Relaxed structures: Ge2As2Te5

One point defect at a time was put into Ge2As2Te5: Te-on-As antisite; Te vacancy (next to 3 As). The perfect cell has 36 atoms. Its lattice was held, and the atoms relaxed.

A neutral Te-on-As antisite in Ge2As2Te5 (P-3m1), 36-atom cell, relaxed in rVV10:
{"group": "P3m1", "cell": {"a": 8.448, "c": 16.923}, "sites": [["As", "1a", 0, 0, 0.175], ["As", "3d", 0.0025, 0.5012, 0.8255], ["As", "3d", 0.5013, 0.0027, 0.1761], ["Ge", "1b", "1/3", "2/3", 0.3858], ["Ge", "1c", "2/3", "1/3", 0.5924], ["Ge", "3d", 0.167, 0.334, 0.6067], ["Ge", "3d", 0.3315, 0.1657, 0.3918], ["Te", "1a", 0, 0, 0.5018], ["Te", "1a", 0, 0, 0.8157], ["Te", "1b", "1/3", "2/3", 0.0862], ["Te", "1b", "1/3", "2/3", 0.7128], ["Te", "1c", "2/3", "1/3", 0.2915], ["Te", "1c", "2/3", "1/3", 0.9176], ["Te", "3d", 0.0035, 0.5018, 0.5009], ["Te", "3d", 0.166, 0.3321, 0.2907], ["Te", "3d", 0.1747, 0.3494, 0.9206], ["Te", "3d", 0.3348, 0.1674, 0.0853], ["Te", "3d", 0.3453, 0.1726, 0.7095]]}

A neutral Te vacancy (next to 3 As) in Ge2As2Te5 (P-3m1), 36-atom cell, spin-polarized, relaxed in rVV10:
{"group": "P3m1", "cell": {"a": 8.448, "c": 16.923}, "sites": [["As", "1b", "1/3", "2/3", 0.1594], ["As", "1b", "1/3", "2/3", 0.8111], ["As", "3d", 0.3345, 0.1672, 0.1783], ["As", "3d", 0.3452, 0.1726, 0.8339], ["Ge", "1a", 0, 0, 0.5893], ["Ge", "1c", "2/3", "1/3", 0.3752], ["Ge", "3d", 0.0095, 0.5048, 0.6156], ["Ge", "3d", 0.1644, 0.3287, 0.3975], ["Te", "1a", 0, 0, 0.2883], ["Te", "1b", "1/3", "2/3", 0.4993], ["Te", "1c", "2/3", "1/3", 0.0856], ["Te", "1c", "2/3", "1/3", 0.7171], ["Te", "3d", 0.0013, 0.5007, 0.2869], ["Te", "3d", 0.1616, 0.3233, 0.0808], ["Te", "3d", 0.1684, 0.3368, 0.7116], ["Te", "3d", 0.334, 0.167, 0.5], ["Te", "3d", 0.5021, 0.0041, 0.9154]]}
